Relaxed structures: SrAuP

In SrAuP, a fraction x of the P atoms was replaced by As. Every composition used one cell of 12 atoms with 4 of these sites, and the atoms and the lattice relaxed.

Sr2Au2AsP (Amm2), relaxed in PBEsol:
{"group": "Amm2", "cell": {"a": 6.311, "b": 6.027, "c": 7.746}, "sites": [["As", "2b", 0.5, 0, 0.2569], ["Au", "4c", 0.2469, 0, 0.5043], ["P", "2a", 0, 0, 0.7364], ["Sr", "2a", 0, 0, 0.147], ["Sr", "2b", 0.5, 0, 0.851]]}

SrAuAs (Cmcm), relaxed in PBEsol:
{"group": "Cmcm", "cell": {"a": 6.076, "b": 7.824, "c": 6.369}, "sites": [["As", "4c", 0, 0.2556, 0.75], ["Au", "4b", 0, 0.5, 0], ["Sr", "4c", 0, 0.1509, 0.25]]}
